Crystal record: TiSi3Ge4 (P-43m)

This crystal was derived from SiGe (F-43m) by replacing 25% of the Si by Sn in an ordered pattern, then replacing Sn by Ti.

Method
GPAW relaxed the cell in LDA, with GPAW's LDA PAW data sets, plane waves to 550 eV, Gaussian smearing of 0.1 eV. That geometry also served for G0W0@PBE (VASP). A copy was also relaxed with the machine-learned potential SevenNet-0 and revTPSS (VASP).

Computing times, on virtual CPUs of a shared server
Method | k-points | One run
LDA (GPAW) | 7×7×7 | 49 s on 2 CPUs
revTPSS (VASP) | 7×7×7 | not given
HSEsol (VASP) | 4×4×4 | not given
G0W0@PBE (VASP) | 3×3×3 | not given
SevenNet-0 | n/a | under 1 s on 1 CPU
One run is the wall time to compute the 8-atom cell from scratch, at fixed geometry with those k-points, plus any analysis of its bands, orbitals and charges, which differs between methods.

The G0W0@PBE gap is rough, as its k-mesh is coarse.

Properties
Band gap (eV): LDA gives 0.16, G0W0@PBE gives 0.55, revTPSS gives 0.36
Formation energy (eV/atom): LDA gives 0.250, SevenNet-0 gives 0.155, revTPSS gives 0.262
Volume per atom (Å³): LDA gives 21.83, SevenNet-0 gives 22.89, revTPSS gives 22.57
Bulk modulus (GPa): LDA gives 77, SevenNet-0 gives 79
Harmonic-mean electron mass (m_e): revTPSS gives 0.405
Harmonic-mean hole mass (m_e): revTPSS gives 7.18

The hybrid HSEsol in the program VASP disagrees on the band gap, giving 1.11 eV.

Stability
At 0 K, LDA finds no imaginary vibration at the zone centre, though SevenNet-0 finds it unstable, with imaginary vibration in a supercell of 64 atoms (down to 38i cm⁻¹). In LDA it is unstable against its elements.

Structure
The crystal is cubic (P-43m). Its primitive cell in POSCAR format:
TiSi3Ge4
1.0
-5.5893 0 0
0 0 5.5893
0 5.5893 0
Ti Si Ge
1 3 4
Direct
0 0 0
0.5 0 0.5
0 0.5 0.5
0.5 0.5 0
0.7445 0.2555 0.2555
0.2555 0.2555 0.7445
0.7445 0.7445 0.7445
0.2555 0.7445 0.2555

Ti has 4 Ge at 2.47 Å; Si has 4 Ge at 2.40 Å.